Relaxed structures: Al5PAs4

A uniaxial stress strained Al5PAs4 along [0001]. Positive strain is tensile. Indices refer to the conventional cell of the ordered crystal (R-3m). On the cubic axes of the simpler crystal in which P and As aren't told apart, [0001] is of the type <111>. The atoms and the rest of the lattice relaxed, so that the only stress is the imposed one.

Al5PAs4 (R-3m), +1.2% uniaxial strain along [0001], relaxed in r2SCAN (VASP):
{"group": "R-3m", "cell": {"a": 3.664, "c": 46.019}, "sites": [["Al", "3b", 0, 0, 0.5], ["Al", "6c", 0, 0, 0.0989], ["Al", "6c", 0, 0, 0.3024], ["As", "6c", 0, 0, 0.2004], ["As", "6c", 0, 0, 0.3989], ["P", "3a", 0, 0, 0]]}

Al5PAs4 (R-3m), +1.2% uniaxial strain along [0001], relaxed in PBEsol (VASP):
{"group": "R-3m", "cell": {"a": 3.658, "c": 45.938}, "sites": [["Al", "3b", 0, 0, 0.5], ["Al", "6c", 0, 0, 0.0988], ["Al", "6c", 0, 0, 0.3026], ["As", "6c", 0, 0, 0.2005], ["As", "6c", 0, 0, 0.3987], ["P", "3a", 0, 0, 0]]}

Al5PAs4 (R-3m), +2.4% uniaxial strain along [0001], relaxed in r2SCAN (VASP):
{"group": "R-3m", "cell": {"a": 3.654, "c": 46.565}, "sites": [["Al", "3b", 0, 0, 0.5], ["Al", "6c", 0, 0, 0.0989], ["Al", "6c", 0, 0, 0.3025], ["As", "6c", 0, 0, 0.2004], ["As", "6c", 0, 0, 0.3989], ["P", "3a", 0, 0, 0]]}

Al5PAs4 (R-3m), +2.4% uniaxial strain along [0001], relaxed in PBEsol (VASP):
{"group": "R-3m", "cell": {"a": 3.644, "c": 46.483}, "sites": [["Al", "3b", 0, 0, 0.5], ["Al", "6c", 0, 0, 0.0988], ["Al", "6c", 0, 0, 0.3027], ["As", "6c", 0, 0, 0.2005], ["As", "6c", 0, 0, 0.3987], ["P", "3a", 0, 0, 0]]}

Al5PAs4 (R-3m), +3.6% uniaxial strain along [0001], relaxed in r2SCAN (VASP):
{"group": "R-3m", "cell": {"a": 3.645, "c": 47.111}, "sites": [["Al", "3b", 0, 0, 0.5], ["Al", "6c", 0, 0, 0.0988], ["Al", "6c", 0, 0, 0.3026], ["As", "6c", 0, 0, 0.2004], ["As", "6c", 0, 0, 0.3989], ["P", "3a", 0, 0, 0]]}

Al5PAs4 (R-3m), +3.6% uniaxial strain along [0001], relaxed in PBEsol (VASP):
{"group": "R-3m", "cell": {"a": 3.632, "c": 47.028}, "sites": [["Al", "3b", 0, 0, 0.5], ["Al", "6c", 0, 0, 0.0988], ["Al", "6c", 0, 0, 0.3029], ["As", "6c", 0, 0, 0.2005], ["As", "6c", 0, 0, 0.3987], ["P", "3a", 0, 0, 0]]}

Al5PAs4 (R-3m), +3.6% uniaxial strain along [0001], other dimensions held, relaxed in r2SCAN (VASP):
{"group": "R-3m", "cell": {"a": 3.676, "c": 47.111}, "sites": [["Al", "3b", 0, 0, 0.5], ["Al", "6c", 0, 0, 0.0988], ["Al", "6c", 0, 0, 0.3026], ["As", "6c", 0, 0, 0.2004], ["As", "6c", 0, 0, 0.3989], ["P", "3a", 0, 0, 0]]}

Al5PAs4 (R-3m), +3.6% uniaxial strain along [0001], other dimensions held, relaxed in PBEsol (VASP):
{"group": "R-3m", "cell": {"a": 3.673, "c": 47.028}, "sites": [["Al", "3b", 0, 0, 0.5], ["Al", "6c", 0, 0, 0.0987], ["Al", "6c", 0, 0, 0.3028], ["As", "6c", 0, 0, 0.2005], ["As", "6c", 0, 0, 0.3987], ["P", "3a", 0, 0, 0]]}
